Relaxed structures: TiTaRu4Al2

Films of TiTaRu4Al2 with (11-20) faces were cut to different thicknesses. Each has the bulk's composition, and bare surfaces. Indices refer to the conventional cell of the ordered crystal (R-3m). On the cubic axes of the simpler crystal in which Ti and Ta aren't told apart, (11-20) is of the type {110}. The in-plane lattice was held at the bulk's, and all atoms relaxed.

The (11-20) surface of TiTaRu4Al2 (R-3m), 4.3 Å film, relaxed in PBEsol:
16
Lattice="7.4402 0 0 -2.4829 7.0182 0 0 0 15.1491" pbc="T T F"
Al 1.238 1.752 6.444
Al 3.719 5.266 6.444
Ta 3.72 0 6.574
Ru 6.253 0.831 6.607
Ru 3.674 2.658 6.573
Ti -1.241 3.509 6.594
Ru 1.283 4.36 6.573
Ru -1.296 6.187 6.607
Ru -0.054 2.678 8.542
Ru 5.012 4.34 8.542
Ti 0 0 8.555
Ru 2.525 0.851 8.576
Ta 2.479 3.509 8.575
Ru 2.433 6.167 8.576
Al 4.96 1.757 8.705
Al -0.003 5.262 8.705

The (11-20) surface of TiTaRu4Al2 (R-3m), 6.4 Å film, relaxed in PBEsol:
24
Lattice="7.4402 0 0 -2.4829 7.0182 0 0 0 17.2982" pbc="T T F"
Al 1.228 1.759 6.386
Al 3.729 5.26 6.386
Ta 3.72 0 6.56
Ru 6.226 0.839 6.607
Ru 3.691 2.636 6.579
Ti -1.241 3.509 6.62
Ru 1.267 4.382 6.579
Ru -1.268 6.18 6.607
Ti 0 0 8.649
Ru 2.484 0.864 8.649
Al 4.972 1.77 8.649
Ru -0.011 2.628 8.649
Ta 2.479 3.509 8.649
Ru 4.969 4.39 8.649
Al -0.015 5.248 8.649
Ru 2.473 6.154 8.649
Ta 3.72 0 10.738
Ru 6.226 0.839 10.691
Ru 3.691 2.636 10.72
Ti -1.241 3.509 10.678
Ru 1.267 4.382 10.72
Ru -1.268 6.18 10.691
Al 1.228 1.759 10.912
Al 3.729 5.26 10.912

The (11-20) surface of TiTaRu4Al2 (R-3m), 8.6 Å film, relaxed in PBEsol:
32
Lattice="7.4402 0 0 -2.4829 7.0182 0 0 0 19.4473" pbc="T T F"
Al 1.229 1.764 6.43
Al 3.728 5.254 6.43
Ta 3.72 0 6.556
Ru 6.246 0.826 6.604
Ru 3.682 2.643 6.568
Ti -1.241 3.509 6.605
Ru 1.275 4.375 6.568
Ru -1.288 6.192 6.604
Ti 0 0 8.645
Ru 2.486 0.866 8.641
Al 4.98 1.768 8.639
Ru -0.011 2.633 8.648
Ta 2.479 3.509 8.629
Ru 4.969 4.385 8.648
Al -0.023 5.25 8.639
Ru 2.471 6.152 8.641
Ta 3.72 0 10.819
Ru 6.21 0.876 10.799
Al 1.219 1.741 10.808
Ru 3.712 2.643 10.806
Ti -1.241 3.509 10.803
Ru 1.245 4.375 10.806
Al 3.739 5.277 10.808
Ru -1.253 6.142 10.799
Ti 0 0 12.842
Ru -0.047 2.683 12.843
Ru 5.004 4.335 12.843
Ru 2.517 0.866 12.879
Ta 2.479 3.509 12.891
Ru 2.441 6.152 12.879
Al 4.97 1.745 13.018
Al -0.012 5.273 13.018

The (11-20) surface of TiTaRu4Al2 (R-3m), 10.7 Å film, relaxed in PBEsol:
40
Lattice="7.4402 0 0 -2.4829 7.0182 0 0 0 21.5964" pbc="T T F"
Al 1.228 1.764 6.431
Al 3.73 5.254 6.431
Ta 3.72 0 6.57
Ru 6.243 0.828 6.6
Ru 3.683 2.641 6.562
Ti -1.241 3.509 6.626
Ru 1.274 4.377 6.562
Ru -1.285 6.191 6.6
Ti 0 0 8.643
Ru 2.485 0.868 8.643
Ta 2.479 3.509 8.626
Ru 2.473 6.15 8.643
Al 4.981 1.768 8.658
Ru -0.011 2.634 8.651
Ru 4.969 4.384 8.651
Al -0.023 5.25 8.658
Ta 3.72 0 10.798
Ru 6.203 0.878 10.798
Al 1.211 1.745 10.798
Ru 3.718 2.636 10.798
Ti -1.241 3.509 10.798
Ru 1.239 4.382 10.798
Al 3.746 5.273 10.798
Ru -1.246 6.14 10.798
Al 4.981 1.768 12.939
Ru -0.011 2.634 12.946
Ru 4.969 4.384 12.946
Al -0.023 5.25 12.939
Ti 0 0 12.954
Ru 2.485 0.868 12.954
Ta 2.479 3.509 12.971
Ru 2.473 6.15 12.954
Ta 3.72 0 15.026
Ru 6.243 0.828 14.996
Ru 3.683 2.641 15.034
Ti -1.241 3.509 14.971
Ru 1.274 4.377 15.034
Ru -1.285 6.191 14.996
Al 1.228 1.764 15.166
Al 3.73 5.254 15.166
